Relaxed structures: CuGaSeTe

Films of CuGaSeTe with (010) faces were cut to different thicknesses. Each has the bulk's composition, and bare surfaces. Indices refer to the conventional cell of the ordered crystal (Cc). On the tetragonal axes of the simpler crystal in which Cu and Ga aren't told apart, (010) is of the type {110}. The in-plane lattice was held at the bulk's, and all atoms relaxed.

The (010) surface of CuGaSeTe (Cc), 4.2 Å film, relaxed in PBE (GPAW):
8
Lattice="7.2242 -0.0001 0 -2.3559 6.7581 0 0 0 15.2393" pbc="T T F"
Se 4.584 3.336 6.299
Te -0.501 6.584 6.457
Ga 3.93 1.25 7.231
Cu -0.672 4.036 7.4
Cu 2.94 4.036 7.84
Ga 0.318 1.25 8.008
Te 3.111 6.584 8.782
Se 0.972 3.336 8.94

The (010) surface of CuGaSeTe (Cc), 8.3 Å film, relaxed in PBE (GPAW):
16
Lattice="7.2242 -0.0001 0 -2.3559 6.7581 0 0 0 19.4041" pbc="T T F"
Se 4.34 3.429 6.27
Te -0.564 6.751 6.464
Ga 4.004 1.266 7.142
Cu -0.875 4.274 7.169
Cu 3.199 3.923 8.35
Se 0.758 3.354 8.65
Ga 0.71 0.848 8.724
Te 3.111 6.567 8.778
Te 4.289 3.188 10.627
Ga -0.468 4.227 10.68
Se -0.42 6.733 10.754
Cu 4.377 0.544 11.054
Cu 0.303 0.895 12.235
Ga 2.826 4.645 12.262
Te 0.614 3.371 12.94
Se 5.518 0.05 13.134

The (010) surface of CuGaSeTe (Cc), 12.5 Å film, relaxed in PBE (GPAW):
24
Lattice="7.2242 -0.0001 0 -2.3559 6.7581 0 0 0 23.569" pbc="T T F"
Se 4.323 3.462 6.298
Te 1.76 0.008 6.461
Ga 3.972 1.283 7.121
Cu -0.882 4.292 7.193
Cu 3.173 3.969 8.364
Ga 0.662 0.856 8.716
Se 0.76 3.363 8.661
Te 3.07 6.591 8.747
Te 4.29 3.304 10.655
Ga -0.435 4.257 10.683
Cu 4.194 0.717 10.848
Se -0.505 6.755 10.759
Cu 0.582 0.718 12.721
Se 3.107 6.755 12.81
Te 0.678 3.304 12.914
Ga 3.177 4.257 12.886
Te -0.542 6.591 14.822
Ga 4.274 0.856 14.853
Se 4.372 3.363 14.908
Cu -0.439 3.969 15.205
Ga 0.36 1.284 16.448
Cu 2.73 4.292 16.376
Te 5.372 0.008 17.108
Se 0.71 3.462 17.271
